Relaxed structures: CoPbH3

In CoPbH3 at 4 GPa, every Pb atom was replaced by Ge or Sn. Each began in the structure of CoPbH3, and the atoms and the lattice relaxed at 4 GPa within its symmetry.

CoGeH3 (Cmcm), at 4 GPa, relaxed in rVV10:
{"group": "Cmcm", "cell": {"a": 3.139, "b": 12.451, "c": 4.45}, "sites": [["Co", "4c", 0, 0.071, 0.25], ["Ge", "4c", 0, 0.4088, 0.25], ["H", "4c", 0, 0.4078, 0.75], ["H", "8f", 0, 0.1968, 0.1514]]}

CoSnH3 (Cmcm), at 4 GPa, relaxed in rVV10:
{"group": "Cmcm", "cell": {"a": 3.237, "b": 13.12, "c": 4.745}, "sites": [["Co", "4c", 0, 0.0681, 0.25], ["H", "4c", 0, 0.4231, 0.75], ["H", "8f", 0, 0.1853, 0.1551], ["Sn", "4c", 0, 0.3972, 0.25]]}
